Relaxed structures: SrY3In4

One point defect at a time was put into SrY3In4: Y-on-Sr antisite; In vacancy; Y-on-In antisite. The perfect cell has 32 atoms. Its lattice was held, and the atoms relaxed.

SrY3In4 (P4/mmm), relaxed in r2SCAN:
{"group": "P4/mmm", "cell": {"a": 5.397, "c": 7.658}, "sites": [["In", "4i", 0, 0.5, 0.2609], ["Sr", "1a", 0, 0, 0], ["Y", "1b", 0, 0, 0.5], ["Y", "1c", 0.5, 0.5, 0], ["Y", "1d", 0.5, 0.5, 0.5]]}

SrY3In4 (P4/mmm), relaxed in PBEsol:
{"group": "P4/mmm", "cell": {"a": 5.328, "c": 7.553}, "sites": [["In", "4i", 0, 0.5, 0.2603], ["Sr", "1a", 0, 0, 0], ["Y", "1b", 0, 0, 0.5], ["Y", "1c", 0.5, 0.5, 0], ["Y", "1d", 0.5, 0.5, 0.5]]}

A neutral Y-on-Sr antisite in SrY3In4 (P4/mmm), 32-atom cell, relaxed in r2SCAN:
{"group": "I4/mmm", "cell": {"a": 10.793, "c": 15.317}, "sites": [["In", "16n", 0, 0.245, 0.1278], ["In", "16n", 0, 0.2498, 0.3697], ["Sr", "2b", 0, 0, 0.5], ["Sr", "4c", 0, 0.5, 0], ["Y", "2a", 0, 0, 0], ["Y", "4d", 0, 0.5, 0.25], ["Y", "4e", 0, 0, 0.2509], ["Y", "8f", 0.25, 0.25, 0.25], ["Y", "8h", 0.2494, 0.2494, 0.5]]}

A neutral Y-on-Sr antisite in SrY3In4 (P4/mmm), 32-atom cell, relaxed in PBEsol:
{"group": "I4/mmm", "cell": {"a": 10.657, "c": 15.107}, "sites": [["In", "16n", 0, 0.2455, 0.1277], ["In", "16n", 0, 0.2497, 0.3701], ["Sr", "2b", 0, 0, 0.5], ["Sr", "4c", 0, 0.5, 0], ["Y", "2a", 0, 0, 0], ["Y", "4d", 0, 0.5, 0.25], ["Y", "4e", 0, 0, 0.2505], ["Y", "8f", 0.25, 0.25, 0.25], ["Y", "8h", 0.2496, 0.2496, 0.5]]}

A neutral In vacancy in SrY3In4 (P4/mmm), 32-atom cell, relaxed in r2SCAN:
{"group": "Imm2", "cell": {"a": 10.793, "b": 10.793, "c": 15.317}, "sites": [["In", "2a", 0, 0, 0.3752], ["In", "2a", 0, 0, 0.6208], ["In", "2a", 0, 0, 0.8839], ["In", "2b", 0, 0.5, 0.1169], ["In", "2b", 0, 0.5, 0.3845], ["In", "2b", 0, 0.5, 0.6178], ["In", "2b", 0, 0.5, 0.879], ["In", "8e", 0.2433, 0.2474, 0.1189], ["In", "8e", 0.2487, 0.2502, 0.8806], ["Sr", "4c", 0.2417, 0, 0.2454], ["Sr", "4c", 0.2498, 0.5, 0.2502], ["Y", "4c", 0.2441, 0, 0.0026], ["Y", "4c", 0.2499, 0, 0.4986], ["Y", "4d", 0, 0.2453, 0.0022], ["Y", "4d", 0, 0.2489, 0.501], ["Y", "4d", 0, 0.2528, 0.2519], ["Y", "4d", 0, 0.2536, 0.7501]]}

A neutral In vacancy in SrY3In4 (P4/mmm), 32-atom cell, relaxed in PBEsol:
{"group": "Imm2", "cell": {"a": 10.657, "b": 10.657, "c": 15.107}, "sites": [["In", "2a", 0, 0, 0.378], ["In", "2a", 0, 0, 0.6205], ["In", "2a", 0, 0, 0.882], ["In", "2b", 0, 0.5, 0.1168], ["In", "2b", 0, 0.5, 0.3839], ["In", "2b", 0, 0.5, 0.6184], ["In", "2b", 0, 0.5, 0.8787], ["In", "8e", 0.2458, 0.249, 0.1192], ["In", "8e", 0.2482, 0.2499, 0.8804], ["Sr", "4c", 0.2398, 0, 0.2449], ["Sr", "4c", 0.2493, 0.5, 0.2504], ["Y", "4c", 0.2431, 0, 0.0032], ["Y", "4c", 0.2492, 0.5, 0.9983], ["Y", "4d", 0, 0.2436, 0.0032], ["Y", "4d", 0, 0.25, 0.5004], ["Y", "4d", 0, 0.2523, 0.2512], ["Y", "4d", 0, 0.2538, 0.7501]]}

A neutral Y-on-In antisite in SrY3In4 (P4/mmm), 32-atom cell, relaxed in r2SCAN:
32
Lattice="5.3966 5.3966 7.6584 -5.3966 5.3966 -7.6584 -5.3966 -5.3966 7.6584" pbc="T T T"
Y -5.397 5.312 -3.742
In -5.397 2.698 -2.041
In -2.669 5.388 -1.992
Y -7.923 2.698 -0.138
Y -2.87 2.698 -0.138
In -8.242 0.186 2.006
In -2.552 0.186 2.006
In -5.397 2.698 1.995
Y 0 2.698 1.978
In -2.552 5.21 2.006
In 0 8.095 2.022
Y -5.397 -0.026 3.798
Y -8.004 2.698 3.918
Y -2.789 2.698 3.918
Y 0 5.481 3.917
In 0 2.698 5.444
In -2.728 -0.008 5.667
In -5.397 2.698 5.682
In -2.728 5.405 5.667
In 2.728 5.405 5.667
In -5.397 -2.698 5.891
Sr -5.397 0.077 7.621
Sr -5.397 5.32 7.621
Sr 0 0.066 7.693
Y -2.682 2.698 7.689
Y 2.682 2.698 7.689
Sr 0 5.331 7.693
In -2.845 -0.186 9.664
In 0 2.698 9.66
Y -2.635 2.698 11.426
Y 2.635 2.698 11.426
Y 0 0.026 11.457

A neutral Y-on-In antisite in SrY3In4 (P4/mmm), 32-atom cell, relaxed in PBEsol:
32
Lattice="5.3284 5.3284 7.5533 -5.3284 5.3284 -7.5533 -5.3284 -5.3284 7.5533" pbc="T T T"
Y -5.328 5.246 -3.698
In -5.328 2.664 -1.993
In -2.637 5.32 -1.962
Y -7.846 2.664 -0.11
Y -2.81 2.664 -0.11
In -8.118 0.152 1.973
In -2.539 0.152 1.973
In -5.328 2.664 1.976
Y 0 2.664 1.951
In -2.539 5.177 1.973
In 0 7.993 1.985
Y -5.328 -0.026 3.752
Y -7.923 2.664 3.842
Y -2.733 2.664 3.842
Y 0 5.411 3.855
In 0 2.664 5.401
In -2.691 -0.009 5.591
In -5.328 2.664 5.596
In -2.691 5.337 5.591
In 2.691 5.337 5.591
In -5.328 -2.664 5.781
Sr -5.328 0.063 7.523
Sr -5.328 5.265 7.523
Sr 0 0.054 7.582
Y -2.65 2.664 7.575
Y 2.65 2.664 7.575
Sr 0 5.275 7.582
In -2.789 -0.152 9.526
In 0 2.664 9.521
Y 0 0.026 11.305
Y -2.61 2.664 11.278
Y 2.61 2.664 11.278
